Crystal record: MgAgCl3 (P-31m)

This crystal was built from MgAgCl3 (R-3; itself a constructed crystal) by relaxing it anew from a structure of space group P-31m.

Method
VASP relaxed the cell in r2SCAN, with PBE PAW potentials (Mg, Cl, Ag), a 450 eV cutoff, Gaussian smearing of 0.02 eV. A copy was also relaxed with the hybrid HSE06 (VASP) and PBEsol (VASP).

Computing times, on virtual CPUs of a shared AMD EPYC server
Method | k-points | One run
r2SCAN (VASP) | 5×5×4 | not given
r2SCAN (GPAW) | 5×5×4 | 5.2 min on 6 CPUs
PBEsol (VASP) | 5×5×4 | not given
r2SCAN+D4 (VASP) | 5×5×4 | not given
HSE06 (VASP) | 3×3×3 | not given
PBE0 (VASP) | 3×3×3 | not given
One run is the wall time to compute the 10-atom cell from scratch, at fixed geometry with those k-points, plus any analysis of its bands, orbitals and charges, which differs between methods. Semilocal runs correct the energies, forces and stresses of HSE06 (VASP) and PBE0 (VASP) for a coarse k-mesh, and a single run's time leaves them out.

The HSE06 k-mesh is coarse, which can put its gap about 0.05 eV off.

Structure
data_MgAgCl3
_symmetry_space_group_name_H-M 'P-31m'
_symmetry_Int_Tables_number 162
_cell_length_a 6.604
_cell_length_b 6.604
_cell_length_c 6.084
_cell_angle_alpha 90
_cell_angle_beta 90
_cell_angle_gamma 120
loop_
_atom_site_label
_atom_site_fract_x
_atom_site_fract_y
_atom_site_fract_z
Mg1 0.3333 0.6667 0
Cl1 0 0.377 0.2339
Ag1 0 0 0.2495

Mg has 6 Cl at 2.51 Å.

Properties
Band gap (eV): r2SCAN gives 3.68, HSE06 gives 4.69, PBEsol gives 3.13
Formation energy (eV/atom): r2SCAN gives −1.509, HSE06 gives −1.407, PBEsol gives −1.308
Volume per atom (Å³): r2SCAN gives 22.98, HSE06 gives 25.39, PBEsol gives 22.42
Harmonic-mean electron mass (m_e): r2SCAN gives 0.483, PBEsol gives 0.421
Highest TO phonon at Γ (cm⁻¹): PBEsol gives 302

In r2SCAN the gap is nearly direct; the valence edge is mainly Ag d and Cl p; the conduction edge is mainly Ag s and Cl s. AK13 in the program VASP disagrees on the harmonic-mean electron mass, giving 1.093 m_e.

Stability
At 0 K, PBEsol finds no imaginary vibration at the zone centre. In r2SCAN another structure, of space group R-3, lies 15 meV/atom lower.